Crystal record: Hf2ZrS3Se3 (R3)

The starting structure is that of HfSSe (P3m1), with 1/3 of the Hf replaced by Zr in one ordered arrangement.

We optimised the atoms and lattice with plane-wave HSE06+D3 in VASP, keeping the symmetry. For comparison we relaxed it with r2SCAN+D3(BJ) (VASP) and the machine-learned potential PET-OMat-S+D3(BJ).

Computing times, on virtual CPUs of a shared Intel Xeon server
Method | k-points | One run
HSE06+D3 (VASP) | 3×3×3 | not given
r2SCAN+D3(BJ) (VASP) | 6×6×6 | not given
GLLB-SC (GPAW) | 6×6×6 | 4.3 min on 2 CPUs
TASK (GPAW) | 6×6×6 | 8.7 min on 6 CPUs
HSE12 (VASP) | 3×3×3 | not given
PET-OMat-S+D3(BJ) | n/a | under 1 s on 1 CPU
One run is the wall time to compute the 9-atom cell from scratch, at fixed geometry with those k-points, plus any analysis of its bands, orbitals and charges, which differs between methods. Semilocal runs correct the energies, forces and stresses of HSE06+D3 (VASP) for a coarse k-mesh, and a single run's time leaves them out.

The formation energy's elemental references include the S8 molecule. HSE06+D3 (VASP): In tests on layered crystals, this functional mostly had a layer's own lattice within 1%, but put the layers 2 to 3% too far apart. The HSE06+D3 k-mesh is coarse, which can put its gap about 0.05 eV off.

Property | Method and value
Band gap (eV) | HSE06+D3 gives 1.37, r2SCAN+D3(BJ) gives 0.98
Formation energy (eV/atom) | r2SCAN+D3(BJ) gives −1.726, PET-OMat-S+D3(BJ) gives −1.517
Volume per atom (Å³) | HSE06+D3 gives 24.31, r2SCAN+D3(BJ) gives 23.78, PET-OMat-S+D3(BJ) gives 23.02
Bulk modulus (GPa) | PET-OMat-S+D3(BJ) gives 41

In HSE06+D3 the gap is indirect; the valence edge is mainly Se p and S p. Local-orbital LDA in the program SIESTA disagrees on the band gap, giving 0.27 eV. Rev-vdW-DF2 in the program VASP disagrees on the band gap, giving 0.52 eV.

At 0 K, PET-OMat-S+D3(BJ) finds no imaginary vibration in a supercell of 72 atoms.

The crystal is trigonal (R3). Its primitive cell in POSCAR format:
Hf2ZrS3Se3
1.0
3.1947 1.8444 6.188
-3.1947 1.8444 6.188
0 -3.6889 6.188
S Se Zr Hf
3 3 1 2
Direct
0.4119 0.0744 0.7493
0.7493 0.4119 0.0744
0.0744 0.7493 0.4119
0.9161 0.2508 0.5855
0.2508 0.5855 0.9161
0.5855 0.9161 0.2508
0.338 0.338 0.338
0.6703 0.6703 0.6703
0.0037 0.0037 0.0037